Relaxed structures: CaRu2P2

In CaRu2P2, a fraction x of the Ca atoms was replaced by La. Every composition used one cell of 10 atoms with 2 of these sites, and the atoms and the lattice relaxed.

CaRu2P2 (Fmmm), relaxed in r2SCAN (our DFT code):
{"group": "Fmmm", "cell": {"a": 5.72, "b": 5.721, "c": 9.867}, "sites": [["Ca", "4a", 0, 0, 0], ["P", "8i", 0, 0, 0.3654], ["Ru", "8f", 0.25, 0.25, 0.25]]}

CaRu2P2 (started in Fmmm), relaxed in PBEsol (our DFT code) (doubtful: it relaxed to a cell whose proportions differ from the given one's by over 8%):
{"group": "I4/mmm", "cell": {"a": 4.029, "c": 9.656}, "sites": [["Ca", "2a", 0, 0, 0], ["P", "4e", 0, 0, 0.3688], ["Ru", "4d", 0, 0.5, 0.25]]}

CaRu2P2 (started in Fmmm), relaxed in LDA (VASP):
{"group": "I4/mmm", "cell": {"a": 4.014, "c": 9.559}, "sites": [["Ca", "2a", 0, 0, 0], ["P", "4e", 0, 0, 0.3701], ["Ru", "4d", 0, 0.5, 0.25]]}

CaRu2P2 (Fmmm), relaxed in r2SCAN+SOC (our DFT code):
{"group": "Fmmm", "cell": {"a": 5.72, "b": 5.722, "c": 9.865}, "sites": [["Ca", "4a", 0, 0, 0], ["P", "8i", 0, 0, 0.3654], ["Ru", "8f", 0.25, 0.25, 0.25]]}

CaRu2P2 (Fmmm), relaxed in r2SCAN-L (VASP):
{"group": "Fmmm", "cell": {"a": 5.742, "b": 5.744, "c": 9.905}, "sites": [["Ca", "4a", 0, 0, 0], ["P", "8i", 0, 0, 0.366], ["Ru", "8f", 0.25, 0.25, 0.25]]}

CaRu2P2 (Fmmm), relaxed in HSE12s (our DFT code):
{"group": "Fmmm", "cell": {"a": 5.693, "b": 5.695, "c": 9.712}, "sites": [["Ca", "4a", 0, 0, 0], ["P", "8i", 0, 0, 0.3649], ["Ru", "8f", 0.25, 0.25, 0.25]]}

CaRu2P2 (Fmmm), relaxed in HSE06 (our DFT code):
{"group": "Fmmm", "cell": {"a": 5.705, "b": 5.707, "c": 9.748}, "sites": [["Ca", "4a", 0, 0, 0], ["P", "8i", 0, 0, 0.3654], ["Ru", "8f", 0.25, 0.25, 0.25]]}

CaLaRu4P4 (Cmmm), relaxed in PBEsol (our DFT code) (doubtful: it relaxed to a cell whose proportions differ from the given one's by over 8%):
{"group": "Cmmm", "cell": {"a": 5.709, "b": 9.94, "c": 5.712}, "sites": [["Ca", "2c", 0, 0.5, 0.5], ["La", "2a", 0, 0, 0], ["P", "4i", 0, 0.3641, 0], ["P", "4j", 0, 0.1315, 0.5], ["Ru", "8m", 0.25, 0.25, 0.2522]]}

CaLaRu4P4 (Cmmm), relaxed in LDA (VASP):
{"group": "Cmmm", "cell": {"a": 5.69, "b": 9.846, "c": 5.695}, "sites": [["Ca", "2c", 0, 0.5, 0.5], ["La", "2a", 0, 0, 0], ["P", "4i", 0, 0.3653, 0], ["P", "4j", 0, 0.1302, 0.5], ["Ru", "8m", 0.25, 0.25, 0.2524]]}

CaLaRu4P4 (Cmmm), relaxed in r2SCAN+SOC (our DFT code):
{"group": "Cmmm", "cell": {"a": 5.702, "b": 10.627, "c": 5.698}, "sites": [["Ca", "2c", 0, 0.5, 0.5], ["La", "2a", 0, 0, 0], ["P", "4i", 0, 0.356, 0], ["P", "4j", 0, 0.1411, 0.5], ["Ru", "8m", 0.25, 0.25, 0.2518]]}

CaLaRu4P4 (Cmmm), relaxed in r2SCAN-L (VASP):
{"group": "Cmmm", "cell": {"a": 5.717, "b": 10.671, "c": 5.715}, "sites": [["Ca", "2c", 0, 0.5, 0.5], ["La", "2a", 0, 0, 0], ["P", "4i", 0, 0.3568, 0], ["P", "4j", 0, 0.1402, 0.5], ["Ru", "8m", 0.25, 0.25, 0.2519]]}

CaLaRu4P4 (Cmmm), relaxed in HSE12s (our DFT code):
{"group": "Cmmm", "cell": {"a": 5.684, "b": 10.322, "c": 5.683}, "sites": [["Ca", "2c", 0, 0.5, 0.5], ["La", "2a", 0, 0, 0], ["P", "4i", 0, 0.3564, 0], ["P", "4j", 0, 0.14, 0.5], ["Ru", "8m", 0.25, 0.25, 0.2517]]}

CaLaRu4P4 (Cmmm), relaxed in HSE06 (our DFT code):
{"group": "Cmmm", "cell": {"a": 5.717, "b": 10.065, "c": 5.717}, "sites": [["Ca", "2c", 0, 0.5, 0.5], ["La", "2a", 0, 0, 0], ["P", "4i", 0, 0.3603, 0], ["P", "4j", 0, 0.1353, 0.5], ["Ru", "8m", 0.25, 0.25, 0.2519]]}

LaRu2P2 (Fmmm), relaxed in r2SCAN (our DFT code):
{"group": "Fmmm", "cell": {"a": 5.69, "b": 5.692, "c": 11.0}, "sites": [["La", "4a", 0, 0, 0], ["P", "8i", 0, 0, 0.3544], ["Ru", "8f", 0.25, 0.25, 0.25]]}

LaRu2P2 (Fmmm), relaxed in PBEsol (our DFT code) (doubtful: it relaxed to a cell whose proportions differ from the given one's by over 8%):
{"group": "Fmmm", "cell": {"a": 5.681, "b": 5.683, "c": 10.555}, "sites": [["La", "4a", 0, 0, 0], ["P", "8i", 0, 0, 0.3595], ["Ru", "8f", 0.25, 0.25, 0.25]]}

LaRu2P2 (Fmmm), relaxed in LDA (VASP):
{"group": "Fmmm", "cell": {"a": 5.667, "b": 5.671, "c": 10.446}, "sites": [["La", "4a", 0, 0, 0], ["P", "8i", 0, 0, 0.3606], ["Ru", "8f", 0.25, 0.25, 0.25]]}

LaRu2P2 (Fmmm), relaxed in r2SCAN+SOC (our DFT code):
{"group": "Fmmm", "cell": {"a": 5.69, "b": 5.692, "c": 10.995}, "sites": [["La", "4a", 0, 0, 0], ["P", "8i", 0, 0, 0.3545], ["Ru", "8f", 0.25, 0.25, 0.25]]}

LaRu2P2 (Fmmm), relaxed in r2SCAN-L (VASP):
{"group": "Fmmm", "cell": {"a": 5.708, "b": 5.709, "c": 10.987}, "sites": [["La", "4a", 0, 0, 0], ["P", "8i", 0, 0, 0.3559], ["Ru", "8f", 0.25, 0.25, 0.25]]}

LaRu2P2 (Fmmm), relaxed in HSE12s (our DFT code):
{"group": "Fmmm", "cell": {"a": 5.672, "b": 5.674, "c": 10.717}, "sites": [["La", "4a", 0, 0, 0], ["P", "8i", 0, 0, 0.3548], ["Ru", "8f", 0.25, 0.25, 0.25]]}

LaRu2P2 (Fmmm), relaxed in HSE06 (our DFT code):
{"group": "Fmmm", "cell": {"a": 5.685, "b": 5.688, "c": 10.699}, "sites": [["La", "4a", 0, 0, 0], ["P", "8i", 0, 0, 0.3559], ["Ru", "8f", 0.25, 0.25, 0.25]]}
